Relaxed structures: NaH

Films of NaH with (110) faces were cut to different thicknesses. Each has the bulk's composition, and bare surfaces. The in-plane lattice was held at the bulk's, and all atoms relaxed.

NaH (Fm-3m), relaxed in r2SCAN:
{"group": "Fm-3m", "cell": {"a": 4.795}, "sites": [["H", "4b", 0, 0, 0.5], ["Na", "4a", 0, 0, 0]]}

The (110) surface of NaH (Fm-3m), 6.8 Å film, relaxed in r2SCAN:
8
Lattice="3.3906 0 0 0 4.7951 0 0 0 18.0858" pbc="T T F"
H 1.695 0 6.578
Na 1.695 2.398 6.647
Na 0 0 8.113
H 0 2.398 8.169
H 1.695 0 9.917
Na 1.695 2.398 9.972
Na 0 0 11.438
H 0 2.398 11.508

The (110) surface of NaH (Fm-3m), 8.5 Å film, relaxed in r2SCAN:
10
Lattice="3.3906 0 0 0 4.7951 0 0 0 19.7811" pbc="T T F"
H 1.695 0 6.577
Na 1.695 2.398 6.631
Na 0 0 8.142
H 0 2.398 8.171
H 1.695 0 9.891
Na 1.695 2.398 9.891
Na 0 0 11.639
H 0 2.398 11.61
H 1.695 0 13.204
Na 1.695 2.398 13.15

The (110) surface of NaH (Fm-3m), 10.2 Å film, relaxed in r2SCAN:
12
Lattice="3.3906 0 0 0 4.7951 0 0 0 21.4764" pbc="T T F"
H 1.695 0 6.577
Na 1.695 2.398 6.638
Na 0 0 8.132
H 0 2.398 8.173
H 1.695 0 9.894
Na 1.695 2.398 9.92
Na 0 0 11.557
H 0 2.398 11.582
H 1.695 0 13.303
Na 1.695 2.398 13.344
Na 0 0 14.838
H 0 2.398 14.899

The (110) surface of NaH (Fm-3m), 11.9 Å film, relaxed in r2SCAN:
14
Lattice="3.3906 0 0 0 4.7951 0 0 0 23.1716" pbc="T T F"
H 1.695 0 6.577
Na 1.695 2.398 6.635
Na 0 0 8.136
H 0 2.398 8.172
H 1.695 0 9.895
Na 1.695 2.398 9.908
Na 0 0 11.586
H 0 2.398 11.586
H 1.695 0 13.277
Na 1.695 2.398 13.264
Na 0 0 15.036
H 0 2.398 15
Na 1.695 2.398 16.536
H 1.695 0 16.595
